Trigonal BaSrNi2S6 from first principles

This crystal was derived from BaNiO3 (P63mc) by replacing O by S, then making a 2 + 2 superlattice of Ba and Sr (0001) planes.

Our DFT code relaxed the cell in r2SCAN, with our DFT code's soft PAW datasets, plane waves to 500 eV, Gaussian smearing of 0.1 eV. A copy was also relaxed with PBEsol (our DFT code) and the machine-learned potential PET-OMat-S.

Computing times, on virtual CPUs of a shared AMD EPYC server
Method | k-points | One run
r2SCAN (our DFT code) | 6×6×3 | 1.8 min on 1 CPU
r2SCAN (VASP) | 6×6×3 | not given
PBEsol (our DFT code) | 6×6×3 | 67 s on 1 CPU
OFR2 (VASP) | 6×6×3 | not given
r2SCAN (our DFT code, second run) | 6×6×3 | 67 s on 1 CPU
HSE06 (our DFT code) | 6×6×3 | 85 s on 12 CPUs
PET-OMat-S | n/a | under 1 s on 1 CPU
PBEsol+DMFT (w2dynamics) | 6×6×4 | not given
One run is the wall time to compute the 20-atom cell from scratch, at fixed geometry with those k-points, plus any analysis of its bands, orbitals and charges, which differs between methods. DMFT's k-points and times are for primitive cells, which can have fewer atoms, and one run covers its bands and all the iterations of its loop.

A machine-learned potential finds that this structure, once disturbed, distorts and gains at least 12 meV per atom. The properties listed below are for a state with no moment on Ni. The formation energy's elemental references include the S8 molecule. The density of states is a broadened average over interpolated bands, and can be 20% or more from the value at the Fermi level itself.

The crystal is trigonal (P-3m1). Its primitive cell in extended XYZ format, in Å:
20
Lattice="6.5075 0 0 -3.2538 5.6357 0 0 0 11.4686" pbc="T T T"
S 3.254 3.872 2.833
S 3.254 3.859 8.531
S -1.715 4.747 5.704
S -1.726 4.754 11.402
S 1.528 0.882 2.833
S 1.539 0.888 8.531
S 0 1.777 5.704
S 0 1.764 11.402
S 4.98 0.882 2.833
S 4.969 0.888 8.531
S 1.715 4.747 5.704
S 1.726 4.754 11.402
Ni 0 0 1.383
Ni 0 0 7.118
Ni 0 0 4.259
Ni 0 0 9.977
Sr 3.254 1.879 5.779
Sr 0 3.757 8.456
Ba 3.254 1.879 11.37
Ba 0 3.757 2.865

Method | Formation energy (eV/atom) | Volume per atom (Å³) | Density of states within 0.4 eV of E_F (states/eV per atom)
r2SCAN | −1.082 | 21.03 | 0.37
PBEsol | −0.956 | 19.86 | 0.54
PET-OMat-S | −0.875 | 21.26 | n/a

It has no band gap in r2SCAN, and the states at the Fermi level are mainly S p and Ni d. Dynamical mean-field theory (PBEsol+DMFT in w2dynamics; U = 8.5 eV and J = 0.93 eV on Ni d; a static U of 3 eV on S p) describes the paramagnet at 600 K. Such results depend on U and J, and some true Mott insulators stay metals. The paramagnet is a semimetal, or has a gap too narrow to survive at this temperature. It has no large unscreened d moment.

At 0 K, PBEsol finds it unstable, with imaginary vibration at the zone centre (down to 64i cm⁻¹).